Relaxed structures: Cd2Hg3S2Te3

Hydrostatic pressure was applied to Cd2Hg3S2Te3. The atoms and the lattice relaxed at each pressure.

Cd2Hg3S2Te3 (Imm2), unstable to distortion according to a learned potential, relaxed in PBEsol (Quantum ESPRESSO):
{"group": "Imm2", "cell": {"a": 4.077, "b": 5.773, "c": 20.748}, "sites": [["Cd", "2a", 0, 0, 0.1778], ["Cd", "2a", 0, 0, 0.3966], ["Hg", "2a", 0, 0, 0.6045], ["Hg", "2a", 0, 0, 0.8181], ["Hg", "2a", 0, 0, 0.998], ["S", "2b", 0, 0.5, 0.4048], ["S", "2b", 0, 0.5, 0.5983], ["Te", "2b", 0, 0.5, 0.0001], ["Te", "2b", 0, 0.5, 0.2059], ["Te", "2b", 0, 0.5, 0.7958]]}

Cd2Hg3S2Te3 (Imm2), at 1.5 GPa, relaxed in r2SCAN (VASP):
{"group": "Imm2", "cell": {"a": 4.112, "b": 5.791, "c": 20.889}, "sites": [["Cd", "2a", 0, 0, 0.177], ["Cd", "2a", 0, 0, 0.397], ["Hg", "2a", 0, 0, 0.6049], ["Hg", "2a", 0, 0, 0.8175], ["Hg", "2a", 0, 0, 0.9969], ["S", "2b", 0, 0.5, 0.4051], ["S", "2b", 0, 0.5, 0.599], ["Te", "2b", 0, 0.5, 0.0004], ["Te", "2b", 0, 0.5, 0.2049], ["Te", "2b", 0, 0.5, 0.7973]]}

Cd2Hg3S2Te3 (Imm2), at 1.5 GPa, relaxed in PBEsol (Quantum ESPRESSO):
{"group": "Imm2", "cell": {"a": 4.046, "b": 5.734, "c": 20.567}, "sites": [["Cd", "2a", 0, 0, 0.1782], ["Cd", "2a", 0, 0, 0.3964], ["Hg", "2a", 0, 0, 0.6045], ["Hg", "2a", 0, 0, 0.8182], ["Hg", "2a", 0, 0, 0.9986], ["S", "2b", 0, 0.5, 0.4051], ["S", "2b", 0, 0.5, 0.5977], ["Te", "2b", 0, 0.5, 0.2063], ["Te", "2b", 0, 0.5, 0.795], ["Te", "2b", 0, 0.5, 0]]}

Cd2Hg3S2Te3 (Imm2), at 3 GPa, relaxed in r2SCAN (VASP):
{"group": "Imm2", "cell": {"a": 4.08, "b": 5.757, "c": 20.702}, "sites": [["Cd", "2a", 0, 0, 0.1779], ["Cd", "2a", 0, 0, 0.3967], ["Hg", "2a", 0, 0, 0.6047], ["Hg", "2a", 0, 0, 0.8176], ["Hg", "2a", 0, 0, 0.9979], ["S", "2b", 0, 0.5, 0.4052], ["S", "2b", 0, 0.5, 0.5983], ["Te", "2b", 0, 0.5, 0.0001], ["Te", "2b", 0, 0.5, 0.2053], ["Te", "2b", 0, 0.5, 0.7962]]}

Cd2Hg3S2Te3 (Imm2), at 3 GPa, relaxed in PBEsol (Quantum ESPRESSO):
{"group": "Imm2", "cell": {"a": 4.018, "b": 5.698, "c": 20.42}, "sites": [["Cd", "2a", 0, 0, 0.1786], ["Cd", "2a", 0, 0, 0.3962], ["Hg", "2a", 0, 0, 0.6044], ["Hg", "2a", 0, 0, 0.8184], ["Hg", "2a", 0, 0, 0.9991], ["S", "2b", 0, 0.5, 0.4054], ["S", "2b", 0, 0.5, 0.5972], ["Te", "2b", 0, 0.5, 0.2066], ["Te", "2b", 0, 0.5, 0.7943], ["Te", "2b", 0, 0.5, 0.9997]]}

Cd2Hg3S2Te3 (Imm2), at 4.5 GPa, relaxed in r2SCAN (VASP):
{"group": "Imm2", "cell": {"a": 4.053, "b": 5.724, "c": 20.543}, "sites": [["Cd", "2a", 0, 0, 0.1784], ["Cd", "2a", 0, 0, 0.3965], ["Hg", "2a", 0, 0, 0.6046], ["Hg", "2a", 0, 0, 0.8177], ["Hg", "2a", 0, 0, 0.9986], ["S", "2b", 0, 0.5, 0.4053], ["S", "2b", 0, 0.5, 0.5979], ["Te", "2b", 0, 0.5, 0.2056], ["Te", "2b", 0, 0.5, 0.7955], ["Te", "2b", 0, 0.5, 0.9999]]}

Cd2Hg3S2Te3 (Imm2), at 4.5 GPa, relaxed in PBEsol (Quantum ESPRESSO):
{"group": "Imm2", "cell": {"a": 3.993, "b": 5.665, "c": 20.291}, "sites": [["Cd", "2a", 0, 0, 0.1787], ["Cd", "2a", 0, 0, 0.396], ["Hg", "2a", 0, 0, 0.6045], ["Hg", "2a", 0, 0, 0.8186], ["Hg", "2a", 0, 0, 0.9994], ["S", "2b", 0, 0.5, 0.4056], ["S", "2b", 0, 0.5, 0.5969], ["Te", "2b", 0, 0.5, 0.207], ["Te", "2b", 0, 0.5, 0.7938], ["Te", "2b", 0, 0.5, 0.9996]]}

Cd2Hg3S2Te3 (Imm2), at 6 GPa, relaxed in r2SCAN (VASP):
{"group": "Imm2", "cell": {"a": 4.029, "b": 5.692, "c": 20.406}, "sites": [["Cd", "2a", 0, 0, 0.1788], ["Cd", "2a", 0, 0, 0.3964], ["Hg", "2a", 0, 0, 0.6045], ["Hg", "2a", 0, 0, 0.8178], ["Hg", "2a", 0, 0, 0.999], ["S", "2b", 0, 0.5, 0.4055], ["S", "2b", 0, 0.5, 0.5975], ["Te", "2b", 0, 0.5, 0.2058], ["Te", "2b", 0, 0.5, 0.795], ["Te", "2b", 0, 0.5, 0.9997]]}

Cd2Hg3S2Te3 (Imm2), at 6 GPa, relaxed in PBEsol (Quantum ESPRESSO):
{"group": "Imm2", "cell": {"a": 3.972, "b": 5.634, "c": 20.17}, "sites": [["Cd", "2a", 0, 0, 0.1788], ["Cd", "2a", 0, 0, 0.3958], ["Hg", "2a", 0, 0, 0.6045], ["Hg", "2a", 0, 0, 0.8187], ["Hg", "2a", 0, 0, 0.9996], ["S", "2b", 0, 0.5, 0.4059], ["S", "2b", 0, 0.5, 0.5965], ["Te", "2b", 0, 0.5, 0.2073], ["Te", "2b", 0, 0.5, 0.7933], ["Te", "2b", 0, 0.5, 0.9995]]}
